Relaxed structures: Tl3BO3

In Tl3BO3, one B atom in 4 was replaced by Si, Zn or Ga. All runs used one cell of 28 atoms, in which the atoms and the lattice relaxed.

Si substituting for B in Tl3BO3 (P63/m), 1 in 4, relaxed in r2SCAN (VASP):
{"group": "P-6", "cell": {"a": 9.506, "c": 7.407}, "sites": [["B", "1b", 0, 0, 0.5], ["B", "2h", "1/3", "2/3", 0.255], ["O", "3j", 0.0613, 0.873, 0], ["O", "3k", 0.0507, 0.8858, 0.5], ["O", "6l", 0.2479, 0.498, 0.2532], ["Si", "1a", 0, 0, 0], ["Tl", "3j", 0.0394, 0.3993, 0], ["Tl", "3k", 0.032, 0.3726, 0.5], ["Tl", "6l", 0.3417, 0.296, 0.2629]]}

Si substituting for B in Tl3BO3 (P63/m), 1 in 4, relaxed in PBEsol (VASP):
{"group": "P-6", "cell": {"a": 9.429, "c": 7.276}, "sites": [["B", "1a", 0, 0, 0], ["B", "2i", "2/3", "1/3", 0.2448], ["O", "3j", 0.1667, 0.1147, 0], ["O", "3k", 0.191, 0.1295, 0.5], ["O", "6l", 0.4963, 0.2431, 0.2465], ["Si", "1b", 0, 0, 0.5], ["Tl", "3j", 0.3686, 0.0254, 0], ["Tl", "3k", 0.3952, 0.0328, 0.5], ["Tl", "6l", 0.0448, 0.6997, 0.2369]]}

Zn substituting for B in Tl3BO3 (P63/m), 1 in 4, spin-polarized, relaxed in r2SCAN (VASP):
{"group": "P-6", "cell": {"a": 9.465, "c": 7.461}, "sites": [["B", "1b", 0, 0, 0.5], ["B", "2h", "1/3", "2/3", 0.2706], ["O", "3j", 0.0698, 0.8461, 0], ["O", "3k", 0.0642, 0.8965, 0.5], ["O", "6l", 0.2355, 0.4986, 0.2685], ["Tl", "3j", 0.0364, 0.3878, 0], ["Tl", "3k", 0.013, 0.3668, 0.5], ["Tl", "6l", 0.3321, 0.3019, 0.2553], ["Zn", "1a", 0, 0, 0]]}

Zn substituting for B in Tl3BO3 (P63/m), 1 in 4, spin-polarized, relaxed in PBEsol (VASP):
{"group": "P-6", "cell": {"a": 9.354, "c": 7.389}, "sites": [["B", "1a", 0, 0, 0], ["B", "2h", "1/3", "2/3", 0.2289], ["O", "3j", 0.0649, 0.17, 0], ["O", "3k", 0.0676, 0.2253, 0.5], ["O", "6l", 0.2314, 0.7348, 0.2311], ["Tl", "3j", 0.0063, 0.6424, 0], ["Tl", "3k", 0.0315, 0.6469, 0.5], ["Tl", "6l", 0.3356, 0.0309, 0.243], ["Zn", "1b", 0, 0, 0.5]]}

Ga substituting for B in Tl3BO3 (P63/m), 1 in 4, relaxed in r2SCAN (VASP):
{"group": "P-6", "cell": {"a": 9.556, "c": 7.386}, "sites": [["B", "1b", 0, 0, 0.5], ["B", "2h", "1/3", "2/3", 0.2604], ["Ga", "1a", 0, 0, 0], ["O", "3j", 0.0534, 0.8459, 0], ["O", "3k", 0.0444, 0.8816, 0.5], ["O", "6l", 0.2423, 0.743, 0.2581], ["Tl", "3j", 0.0544, 0.3966, 0], ["Tl", "3k", 0.0394, 0.3705, 0.5], ["Tl", "6l", 0.3491, 0.2988, 0.2582]]}

Ga substituting for B in Tl3BO3 (P63/m), 1 in 4, relaxed in PBEsol (VASP):
{"group": "P-6", "cell": {"a": 9.459, "c": 7.312}, "sites": [["B", "1a", 0, 0, 0], ["B", "2h", "1/3", "2/3", 0.239], ["Ga", "1b", 0, 0, 0.5], ["O", "3j", 0.0469, 0.1652, 0], ["O", "3k", 0.0546, 0.2095, 0.5], ["O", "6l", 0.2454, 0.4972, 0.2413], ["Tl", "3j", 0.0327, 0.6643, 0], ["Tl", "3k", 0.0486, 0.6542, 0.5], ["Tl", "6l", 0.3506, 0.0497, 0.2409]]}
